Relaxed structures: C18H12N2S2

Hydrostatic pressure was applied to C18H12N2S2. The atoms and the lattice relaxed at each pressure.

C18H12N2S2 (P-1), relaxed in BEEF-vdW (VASP):
{"group": "P-1", "cell": {"a": 4.123, "b": 7.607, "c": 13.162, "alpha": 81.46, "beta": 83.14, "gamma": 80.49}, "sites": [["C", "2i", 0.2208, 0.0592, 0.6188], ["C", "2i", 0.2257, 0.2319, 0.5655], ["C", "2i", 0.2694, 0.0242, 0.7231], ["C", "2i", 0.2768, 0.3707, 0.6176], ["C", "2i", 0.3204, 0.1632, 0.7763], ["C", "2i", 0.3234, 0.3374, 0.722], ["C", "2i", 0.3405, 0.2074, 0.0508], ["C", "2i", 0.3672, 0.1282, 0.8857], ["C", "2i", 0.4951, 0.0238, 0.0511], ["H", "2i", 0.145, 0.385, 0.9257], ["H", "2i", 0.1791, 0.951, 0.5792], ["H", "2i", 0.1919, 0.258, 0.4838], ["H", "2i", 0.2633, 0.8905, 0.7638], ["H", "2i", 0.2831, 0.5049, 0.5768], ["H", "2i", 0.3703, 0.4456, 0.7605], ["N", "2i", 0.2737, 0.2618, 0.9484], ["S", "2i", 0.2413, 0.3439, 0.1414]]}

C18H12N2S2 (P-1), relaxed in r2SCAN+D3(BJ)-ATM (our DFT code):
{"group": "P-1", "cell": {"a": 3.811, "b": 7.572, "c": 12.743, "alpha": 96.89, "beta": 96.08, "gamma": 99.4}, "sites": [["C", "2i", 0.0135, 0.0208, 0.2769], ["C", "2i", 0.0251, 0.6626, 0.7187], ["C", "2i", 0.0851, 0.8382, 0.7748], ["C", "2i", 0.1298, 0.3703, 0.3866], ["C", "2i", 0.17, 0.0555, 0.3821], ["C", "2i", 0.2268, 0.2296, 0.4375], ["C", "2i", 0.2465, 0.8723, 0.8849], ["C", "2i", 0.3996, 0.7887, 0.0496], ["C", "2i", 0.449, 0.0253, 0.9488], ["H", "2i", 0.0301, 0.1146, 0.766], ["H", "2i", 0.0682, 0.6105, 0.9243], ["H", "2i", 0.1085, 0.5528, 0.7564], ["H", "2i", 0.1716, 0.5058, 0.4295], ["H", "2i", 0.2476, 0.9459, 0.4212], ["H", "2i", 0.3433, 0.2552, 0.5204], ["N", "2i", 0.2231, 0.7359, 0.947], ["S", "2i", 0.4008, 0.6465, 0.1397]]}

C18H12N2S2 (P-1), at 2 GPa, relaxed in r2SCAN+D3(BJ) (our DFT code):
{"group": "P-1", "cell": {"a": 3.586, "b": 7.352, "c": 12.295, "alpha": 98.14, "beta": 93.9, "gamma": 96.28}, "sites": [["C", "2i", 0.0082, 0.0164, 0.2837], ["C", "2i", 0.0103, 0.6555, 0.7139], ["C", "2i", 0.0833, 0.8369, 0.7699], ["C", "2i", 0.1554, 0.3778, 0.3927], ["C", "2i", 0.1767, 0.0515, 0.3901], ["C", "2i", 0.2463, 0.8712, 0.8822], ["C", "2i", 0.2473, 0.2317, 0.4455], ["C", "2i", 0.3984, 0.7867, 0.0515], ["C", "2i", 0.4497, 0.0257, 0.9474], ["H", "2i", 0.0506, 0.1239, 0.7586], ["H", "2i", 0.0629, 0.6074, 0.9236], ["H", "2i", 0.0931, 0.5411, 0.7525], ["H", "2i", 0.2068, 0.518, 0.4354], ["H", "2i", 0.2494, 0.9377, 0.4307], ["H", "2i", 0.367, 0.2578, 0.5303], ["N", "2i", 0.2208, 0.7335, 0.9465], ["S", "2i", 0.4015, 0.6423, 0.1438]]}

C18H12N2S2 (P-1), at 2 GPa, relaxed in rVV10 (our DFT code):
{"group": "P-1", "cell": {"a": 3.605, "b": 7.331, "c": 12.404, "alpha": 97.97, "beta": 94.41, "gamma": 95.92}, "sites": [["C", "2i", 0.01, 0.0157, 0.2844], ["C", "2i", 0.012, 0.6538, 0.7138], ["C", "2i", 0.0839, 0.8367, 0.7698], ["C", "2i", 0.1539, 0.3797, 0.393], ["C", "2i", 0.1784, 0.051, 0.391], ["C", "2i", 0.2458, 0.8708, 0.8822], ["C", "2i", 0.2476, 0.2323, 0.4461], ["C", "2i", 0.3965, 0.7861, 0.052], ["C", "2i", 0.4503, 0.0257, 0.9473], ["H", "2i", 0.047, 0.126, 0.7575], ["H", "2i", 0.0571, 0.6053, 0.9238], ["H", "2i", 0.096, 0.5381, 0.7525], ["H", "2i", 0.2034, 0.5212, 0.4354], ["H", "2i", 0.2515, 0.9357, 0.4317], ["H", "2i", 0.3672, 0.2585, 0.5311], ["N", "2i", 0.2175, 0.7322, 0.9469], ["S", "2i", 0.3998, 0.6417, 0.1456]]}

C18H12N2S2 (P-1), at 2 GPa, relaxed in BEEF-vdW (VASP):
{"group": "P-1", "cell": {"a": 3.792, "b": 7.369, "c": 12.702, "alpha": 97.7, "beta": 96.53, "gamma": 96.19}, "sites": [["C", "2i", 0.0021, 0.9832, 0.7188], ["C", "2i", 0.0198, 0.6549, 0.7171], ["C", "2i", 0.0918, 0.8364, 0.7725], ["C", "2i", 0.1404, 0.3779, 0.3885], ["C", "2i", 0.1612, 0.0515, 0.3865], ["C", "2i", 0.2308, 0.2314, 0.441], ["C", "2i", 0.2507, 0.871, 0.8837], ["C", "2i", 0.3937, 0.7888, 0.0517], ["C", "2i", 0.4529, 0.0248, 0.9479], ["H", "2i", 0.0572, 0.1229, 0.7599], ["H", "2i", 0.0679, 0.6103, 0.9251], ["H", "2i", 0.0968, 0.5401, 0.7553], ["H", "2i", 0.1906, 0.5179, 0.43], ["H", "2i", 0.2315, 0.9372, 0.4263], ["H", "2i", 0.3499, 0.2572, 0.5241], ["N", "2i", 0.2205, 0.7351, 0.9478], ["S", "2i", 0.3916, 0.6476, 0.1435]]}

C18H12N2S2 (P-1), at 2 GPa, relaxed in r2SCAN+D3(BJ)-ATM (our DFT code):
{"group": "P-1", "cell": {"a": 3.603, "b": 7.379, "c": 12.304, "alpha": 98.11, "beta": 93.88, "gamma": 96.59}, "sites": [["C", "2i", 0.0091, 0.0167, 0.2832], ["C", "2i", 0.0099, 0.6563, 0.714], ["C", "2i", 0.0829, 0.8371, 0.7702], ["C", "2i", 0.1555, 0.3769, 0.3926], ["C", "2i", 0.1771, 0.0518, 0.3896], ["C", "2i", 0.2463, 0.8714, 0.8823], ["C", "2i", 0.2474, 0.2313, 0.4451], ["C", "2i", 0.3991, 0.7869, 0.0513], ["C", "2i", 0.4495, 0.0256, 0.9475], ["H", "2i", 0.049, 0.1231, 0.7593], ["H", "2i", 0.0644, 0.6077, 0.9235], ["H", "2i", 0.0926, 0.5423, 0.7524], ["H", "2i", 0.207, 0.5167, 0.4354], ["H", "2i", 0.25, 0.9383, 0.4299], ["H", "2i", 0.3672, 0.2572, 0.5298], ["N", "2i", 0.2214, 0.7339, 0.9464], ["S", "2i", 0.4026, 0.6426, 0.1434]]}

C18H12N2S2 (P-1), at 2 GPa, relaxed in HSE06+D3(BJ) (our DFT code):
{"group": "P-1", "cell": {"a": 3.606, "b": 7.301, "c": 12.339, "alpha": 98.03, "beta": 94.59, "gamma": 96.34}, "sites": [["C", "2i", 0.007, 0.0157, 0.2832], ["C", "2i", 0.0103, 0.6547, 0.7142], ["C", "2i", 0.0834, 0.8367, 0.7702], ["C", "2i", 0.1537, 0.3783, 0.3925], ["C", "2i", 0.1743, 0.0506, 0.3896], ["C", "2i", 0.2448, 0.2312, 0.445], ["C", "2i", 0.2459, 0.8709, 0.8826], ["C", "2i", 0.3956, 0.786, 0.0512], ["C", "2i", 0.4501, 0.0257, 0.9474], ["H", "2i", 0.0519, 0.1254, 0.7592], ["H", "2i", 0.061, 0.6062, 0.9233], ["H", "2i", 0.0907, 0.5392, 0.7529], ["H", "2i", 0.2053, 0.5192, 0.4354], ["H", "2i", 0.2456, 0.9357, 0.4302], ["H", "2i", 0.3645, 0.257, 0.5298], ["N", "2i", 0.2179, 0.7332, 0.9468], ["S", "2i", 0.399, 0.6421, 0.1438]]}

C18H12N2S2 (P-1), at 4 GPa, relaxed in r2SCAN+D3(BJ) (our DFT code) (doubtful: the cell's symmetry or starting geometry may have kept it from a lower structure):
{"group": "P-1", "cell": {"a": 3.335, "b": 7.337, "c": 12.367, "alpha": 97.48, "beta": 95.12, "gamma": 95.63}, "sites": [["C", "2i", 0.0065, 0.0221, 0.2876], ["C", "2i", 0.0186, 0.6504, 0.7123], ["C", "2i", 0.0906, 0.8312, 0.7676], ["C", "2i", 0.1491, 0.3819, 0.3951], ["C", "2i", 0.1769, 0.0564, 0.3948], ["C", "2i", 0.2432, 0.2356, 0.4498], ["C", "2i", 0.2527, 0.8659, 0.8804], ["C", "2i", 0.396, 0.7882, 0.0524], ["C", "2i", 0.4537, 0.0238, 0.9466], ["H", "2i", 0.0478, 0.1177, 0.7543], ["H", "2i", 0.0694, 0.6021, 0.9222], ["H", "2i", 0.1061, 0.5359, 0.7522], ["H", "2i", 0.1992, 0.5217, 0.4369], ["H", "2i", 0.2534, 0.942, 0.4362], ["H", "2i", 0.3614, 0.2609, 0.5355], ["N", "2i", 0.227, 0.7304, 0.9458], ["S", "2i", 0.3925, 0.6465, 0.147]]}

C18H12N2S2 (P-1), at 4 GPa, relaxed in rVV10 (our DFT code):
{"group": "P-1", "cell": {"a": 3.35, "b": 7.343, "c": 12.469, "alpha": 97.43, "beta": 95.38, "gamma": 95.34}, "sites": [["C", "2i", 0.0033, 0.0217, 0.2881], ["C", "2i", 0.0204, 0.6492, 0.7122], ["C", "2i", 0.0931, 0.8308, 0.7675], ["C", "2i", 0.1488, 0.383, 0.3951], ["C", "2i", 0.1757, 0.0558, 0.3951], ["C", "2i", 0.2435, 0.2358, 0.4499], ["C", "2i", 0.2539, 0.8653, 0.8803], ["C", "2i", 0.3944, 0.7882, 0.0528], ["C", "2i", 0.455, 0.0236, 0.9466], ["H", "2i", 0.0526, 0.1191, 0.7532], ["H", "2i", 0.0673, 0.6005, 0.9224], ["H", "2i", 0.1074, 0.5335, 0.752], ["H", "2i", 0.1998, 0.5237, 0.4366], ["H", "2i", 0.2517, 0.9403, 0.4363], ["H", "2i", 0.3637, 0.2611, 0.5355], ["N", "2i", 0.2264, 0.7294, 0.946], ["S", "2i", 0.3889, 0.647, 0.1485]]}

C18H12N2S2 (P-1), at 4 GPa, relaxed in BEEF-vdW (VASP) (doubtful: it relaxed to a cell whose proportions differ from the given one's by over 8%):
{"group": "P-1", "cell": {"a": 3.601, "b": 7.279, "c": 12.382, "alpha": 98.12, "beta": 94.11, "gamma": 95.44}, "sites": [["C", "2i", 0.0021, 0.0158, 0.2838], ["C", "2i", 0.0184, 0.6525, 0.7147], ["C", "2i", 0.0905, 0.836, 0.7703], ["C", "2i", 0.1485, 0.3811, 0.3914], ["C", "2i", 0.1716, 0.0511, 0.3897], ["C", "2i", 0.2418, 0.2333, 0.4445], ["C", "2i", 0.25, 0.8705, 0.8825], ["C", "2i", 0.3946, 0.7863, 0.0525], ["C", "2i", 0.4523, 0.0255, 0.9473], ["H", "2i", 0.0555, 0.1258, 0.7574], ["H", "2i", 0.0621, 0.6068, 0.9249], ["H", "2i", 0.1017, 0.5367, 0.7528], ["H", "2i", 0.199, 0.5228, 0.4329], ["H", "2i", 0.2447, 0.9356, 0.4297], ["H", "2i", 0.3614, 0.2595, 0.5287], ["N", "2i", 0.2198, 0.7324, 0.9475], ["S", "2i", 0.3957, 0.6433, 0.1457]]}

C18H12N2S2 (P-1), at 4 GPa, relaxed in r2SCAN+D3(BJ)-ATM (our DFT code):
{"group": "P-1", "cell": {"a": 3.486, "b": 7.303, "c": 12.056, "alpha": 98.25, "beta": 92.68, "gamma": 96.21}, "sites": [["C", "2i", 0.0038, 0.6537, 0.7115], ["C", "2i", 0.0174, 0.0164, 0.2857], ["C", "2i", 0.0774, 0.8361, 0.7682], ["C", "2i", 0.1654, 0.3797, 0.3961], ["C", "2i", 0.1884, 0.0518, 0.3932], ["C", "2i", 0.2426, 0.8704, 0.8814], ["C", "2i", 0.2572, 0.2327, 0.4496], ["C", "2i", 0.4013, 0.7851, 0.0524], ["C", "2i", 0.4477, 0.0259, 0.9469], ["H", "2i", 0.041, 0.1247, 0.7573], ["H", "2i", 0.0588, 0.6044, 0.9235], ["H", "2i", 0.0906, 0.5387, 0.7501], ["H", "2i", 0.2171, 0.5207, 0.4392], ["H", "2i", 0.2618, 0.937, 0.4339], ["H", "2i", 0.3737, 0.2586, 0.536], ["N", "2i", 0.2195, 0.7314, 0.9465], ["S", "2i", 0.4096, 0.6399, 0.1461]]}

C18H12N2S2 (P-1), at 4 GPa, relaxed in HSE06+D3(BJ) (our DFT code):
{"group": "P-1", "cell": {"a": 3.485, "b": 7.219, "c": 12.09, "alpha": 98.25, "beta": 93.17, "gamma": 95.66}, "sites": [["C", "2i", 0.0068, 0.6523, 0.712], ["C", "2i", 0.0122, 0.0149, 0.2859], ["C", "2i", 0.0804, 0.836, 0.7682], ["C", "2i", 0.1621, 0.3812, 0.3953], ["C", "2i", 0.1841, 0.0503, 0.393], ["C", "2i", 0.2442, 0.8703, 0.8816], ["C", "2i", 0.2545, 0.2328, 0.4487], ["C", "2i", 0.3962, 0.7843, 0.0523], ["C", "2i", 0.4496, 0.026, 0.9468], ["H", "2i", 0.0483, 0.1278, 0.7566], ["H", "2i", 0.0559, 0.6036, 0.9234], ["H", "2i", 0.0924, 0.5358, 0.7511], ["H", "2i", 0.2142, 0.5237, 0.4382], ["H", "2i", 0.2573, 0.9344, 0.434], ["H", "2i", 0.3733, 0.259, 0.5348], ["N", "2i", 0.2168, 0.7312, 0.9468], ["S", "2i", 0.4029, 0.6393, 0.1464]]}

C18H12N2S2 (P-1), at 8 GPa, relaxed in r2SCAN+D3(BJ) (our DFT code):
{"group": "P-1", "cell": {"a": 3.212, "b": 7.201, "c": 12.047, "alpha": 98.11, "beta": 93.25, "gamma": 94.19}, "sites": [["C", "2i", 0.0008, 0.0207, 0.2906], ["C", "2i", 0.0122, 0.6455, 0.709], ["C", "2i", 0.0939, 0.829, 0.7647], ["C", "2i", 0.1647, 0.3857, 0.3989], ["C", "2i", 0.1823, 0.0541, 0.3981], ["C", "2i", 0.2552, 0.2361, 0.4541], ["C", "2i", 0.2567, 0.8635, 0.8787], ["C", "2i", 0.3943, 0.7869, 0.0545], ["C", "2i", 0.4562, 0.0235, 0.9455], ["H", "2i", 0.0651, 0.1213, 0.7514], ["H", "2i", 0.0658, 0.5981, 0.9222], ["H", "2i", 0.1021, 0.5278, 0.7484], ["H", "2i", 0.2222, 0.5278, 0.4409], ["H", "2i", 0.2574, 0.9366, 0.4392], ["H", "2i", 0.3724, 0.2607, 0.5413], ["N", "2i", 0.227, 0.7273, 0.946], ["S", "2i", 0.3873, 0.6446, 0.1516]]}

C18H12N2S2 (P-1), at 8 GPa, relaxed in rVV10 (our DFT code):
{"group": "P-1", "cell": {"a": 3.237, "b": 7.2, "c": 12.149, "alpha": 98.0, "beta": 93.47, "gamma": 94.17}, "sites": [["C", "2i", 0.0002, 0.0201, 0.2904], ["C", "2i", 0.016, 0.6444, 0.7092], ["C", "2i", 0.0953, 0.8288, 0.7651], ["C", "2i", 0.1628, 0.3871, 0.3985], ["C", "2i", 0.1823, 0.0535, 0.3977], ["C", "2i", 0.2544, 0.2364, 0.4537], ["C", "2i", 0.2571, 0.863, 0.8791], ["C", "2i", 0.3935, 0.7863, 0.0546], ["C", "2i", 0.4567, 0.0236, 0.9456], ["H", "2i", 0.063, 0.1231, 0.7513], ["H", "2i", 0.0635, 0.5959, 0.9224], ["H", "2i", 0.1075, 0.5258, 0.7482], ["H", "2i", 0.2191, 0.5303, 0.4402], ["H", "2i", 0.2583, 0.9349, 0.4385], ["H", "2i", 0.3724, 0.2612, 0.5408], ["N", "2i", 0.227, 0.7258, 0.9463], ["S", "2i", 0.3869, 0.6448, 0.1527]]}

C18H12N2S2 (P-1), at 8 GPa, relaxed in r2SCAN+D3(BJ)-ATM (our DFT code):
{"group": "P-1", "cell": {"a": 3.219, "b": 7.205, "c": 12.068, "alpha": 98.16, "beta": 93.32, "gamma": 94.24}, "sites": [["C", "2i", 0.0005, 0.9794, 0.7097], ["C", "2i", 0.0123, 0.6456, 0.7093], ["C", "2i", 0.0936, 0.829, 0.765], ["C", "2i", 0.1649, 0.3857, 0.3986], ["C", "2i", 0.1812, 0.0541, 0.3977], ["C", "2i", 0.2541, 0.236, 0.4537], ["C", "2i", 0.2565, 0.8636, 0.8789], ["C", "2i", 0.394, 0.787, 0.0541], ["C", "2i", 0.4563, 0.0235, 0.9456], ["H", "2i", 0.0667, 0.1214, 0.7517], ["H", "2i", 0.0668, 0.5983, 0.922], ["H", "2i", 0.1015, 0.528, 0.7486], ["H", "2i", 0.2226, 0.5278, 0.4407], ["H", "2i", 0.256, 0.9367, 0.4387], ["H", "2i", 0.3717, 0.2606, 0.5408], ["N", "2i", 0.2275, 0.7275, 0.9458], ["S", "2i", 0.3887, 0.6448, 0.1508]]}
